Orthorhombic CsPH2 from first principles

The starting structure is a calculated one from the Alexandria database (agm005652811).

The geometry is from HSE06 (VASP, 520 eV cutoff) under symmetry constraints. Single-point runs followed with G0W0@r2SCAN (VASP). Values from r2SCAN (VASP) follow a separate relaxation.

Computing times, on virtual CPUs of a shared Intel Xeon server
Method | k-points | One run
HSE06 (VASP) | 4×4×4 | not given
r2SCAN (VASP) | 8×8×8 | not given
rSCAN (GPAW) | 8×8×8 | 2.3 min on 2 CPUs
DD-RSH-CAM (VASP) | 5×5×5 | not given
G0W0@r2SCAN (VASP) | 4×4×4 | not given
evGW0@r2SCAN (VASP) | 4×4×4 | not given
RPA@r2SCAN (VASP) | n/a | not given
One run is the wall time to compute the 4-atom cell from scratch, at fixed geometry with those k-points, plus any analysis of its bands, orbitals and charges, which differs between methods. One run of DD-RSH-CAM (VASP) leaves out the run for its permittivity. Semilocal runs correct the energies, forces and stresses of HSE06 (VASP) for a coarse k-mesh, and a single run's time leaves them out. The RPA's time for a cell covers about twenty starts of its program, on the primitive cell and several k-meshes, which count as one run.

The G0W0@r2SCAN gap is rough, as its basis and k-mesh aren't fully converged. The formation energy's elemental references include orthorhombic P. The HSE06 k-mesh is coarse, which can put its gap about 0.05 eV off.

data_CsPH2
_symmetry_space_group_name_H-M 'Imm2'
_symmetry_Int_Tables_number 44
_cell_length_a 4.769
_cell_length_b 5.949
_cell_length_c 7.698
_cell_angle_alpha 90
_cell_angle_beta 90
_cell_angle_gamma 90
loop_
_atom_site_label
_atom_site_fract_x
_atom_site_fract_y
_atom_site_fract_z
H1 0.2164 0 0.3927
P1 0 0 0.5202
Cs1 0 0 0.9995

Property | Method and value
Band gap (eV) | HSE06 gives 2.88, G0W0@r2SCAN gives 4.13, r2SCAN gives 2.20
Formation energy (eV/atom) | HSE06 gives −0.337, r2SCAN gives −0.374
Volume per atom (Å³) | HSE06 gives 27.30, r2SCAN gives 26.84
Harmonic-mean electron mass (m_e) | r2SCAN gives 0.635
Harmonic-mean hole mass (m_e) | r2SCAN gives 0.76

In HSE06 the valence edge is mainly P p; the conduction edge is mainly Cs d and P p. The self-consistent evGW0@r2SCAN in the program VASP gives a band gap of 4.34 eV. LDA in the program VASP disagrees on the harmonic-mean electron mass, giving 0.329 m_e. Local-orbital PBEsol in the program SIESTA disagrees on the volume per atom, giving 24.47 Å³.

At 0 K, HSE06 finds no imaginary vibration at the zone centre, though PBEsol in the program Quantum ESPRESSO finds almost no stiffness against one strain. The RPA's numerical error is about 5 meV per atom in a crystal with a clear gap and 15 in one without, or at times three times that, so it doesn't resolve smaller differences. In RPA@r2SCAN (VASP), at the HSE06 geometry, this crystal's formation energy from the elements is −0.360 eV/atom.